Relaxed structures: PbS

In PbS, a fraction x of the S atoms was replaced by Te. Every composition used one cell of 8 atoms with 4 of these sites, and the atoms and the lattice relaxed.

Pb2TeS (P4/mmm), relaxed in WC (Quantum ESPRESSO):
{"group": "P4/mmm", "cell": {"a": 4.391, "c": 6.209}, "sites": [["Pb", "1a", 0, 0, 0], ["Pb", "1d", 0.5, 0.5, 0.5], ["S", "1c", 0.5, 0.5, 0], ["Te", "1b", 0, 0, 0.5]]}

Pb4Te3S (Pm-3m), unstable to distortion according to a learned potential, relaxed in PBE (CP2K):
{"group": "Pm-3m", "cell": {"a": 6.475}, "sites": [["Pb", "1b", 0.5, 0.5, 0.5], ["Pb", "3d", 0, 0, 0.5], ["S", "1a", 0, 0, 0], ["Te", "3c", 0, 0.5, 0.5]]}
